Relaxed structures: Mn2Fe3Pt2Ni

In Mn2Fe3Pt2Ni, every Ni atom was replaced by Co or Pd. Each began in the structure of Mn2Fe3Pt2Ni, and the atoms and the lattice relaxed within its symmetry.

Mn2Fe3Pt2Ni (Pmm2), spin-polarized, not the ground state, relaxed in PBEsol:
{"group": "Pmm2", "cell": {"a": 3.579, "b": 5.312, "c": 5.279}, "sites": [["Fe", "1a", 0, 0, 0.5073], ["Fe", "2h", 0.5, 0.2501, 0.7497], ["Mn", "2h", 0.5, 0.2525, 0.2477], ["Ni", "1b", 0, 0.5, 0.9945], ["Pt", "1a", 0, 0, 0.0035], ["Pt", "1b", 0, 0.5, 0.5001]]}

Mn2Fe3Pt2Co (Pmm2), spin-polarized, relaxed in r2SCAN (doubtful: it relaxed to a cell whose proportions differ from the given one's by over 8%):
{"group": "Pmm2", "cell": {"a": 2.951, "b": 6.001, "c": 6.077}, "sites": [["Co", "1b", 0, 0.5, 0.9842], ["Fe", "1a", 0, 0, 0.5228], ["Fe", "2h", 0.5, 0.2521, 0.751], ["Mn", "2h", 0.5, 0.2515, 0.247], ["Pt", "1a", 0, 0, 0.9938], ["Pt", "1b", 0, 0.5, 0.5032]]}

Mn2Fe3Pt2Co (Pmm2), spin-polarized, relaxed in HSE06:
{"group": "Pmm2", "cell": {"a": 3.226, "b": 5.87, "c": 5.932}, "sites": [["Co", "1b", 0, 0.5, 0.9859], ["Fe", "1a", 0, 0, 0.5171], ["Fe", "2h", 0.5, 0.2516, 0.7508], ["Mn", "2h", 0.5, 0.2525, 0.2469], ["Pt", "1a", 0, 0, 0.9884], ["Pt", "1b", 0, 0.5, 0.5131]]}

Mn2Fe3Pt2Pd (Pmm2), spin-polarized, not the ground state, relaxed in r2SCAN (doubtful: it relaxed to a cell whose proportions differ from the given one's by over 8%):
{"group": "Pmm2", "cell": {"a": 3.168, "b": 5.929, "c": 5.993}, "sites": [["Fe", "1a", 0, 0, 0.5215], ["Fe", "2h", 0.5, 0.2371, 0.7371], ["Mn", "2h", 0.5, 0.2457, 0.2552], ["Pd", "1b", 0, 0.5, 0.9903], ["Pt", "1a", 0, 0, 0.9964], ["Pt", "1b", 0, 0.5, 0.5073]]}

Mn2Fe3Pt2Pd (Pmm2), spin-polarized, not the ground state, relaxed in HSE06:
{"group": "Pmm2", "cell": {"a": 3.372, "b": 5.857, "c": 5.924}, "sites": [["Fe", "1a", 0, 0, 0.52], ["Fe", "2h", 0.5, 0.2406, 0.7424], ["Mn", "2h", 0.5, 0.2481, 0.252], ["Pd", "1b", 0, 0.5, 0.9894], ["Pt", "1a", 0, 0, 0.9929], ["Pt", "1b", 0, 0.5, 0.5087]]}

Mn2Fe3Pt2Pd (Pmm2), spin-polarized, not the ground state, relaxed in HISS:
{"group": "Pmm2", "cell": {"a": 3.401, "b": 5.849, "c": 6.027}, "sites": [["Fe", "1a", 0, 0, 0.5159], ["Fe", "2h", 0.5, 0.2419, 0.7462], ["Mn", "2h", 0.5, 0.2475, 0.2493], ["Pd", "1b", 0, 0.5, 0.992], ["Pt", "1a", 0, 0, 0.9962], ["Pt", "1b", 0, 0.5, 0.505]]}
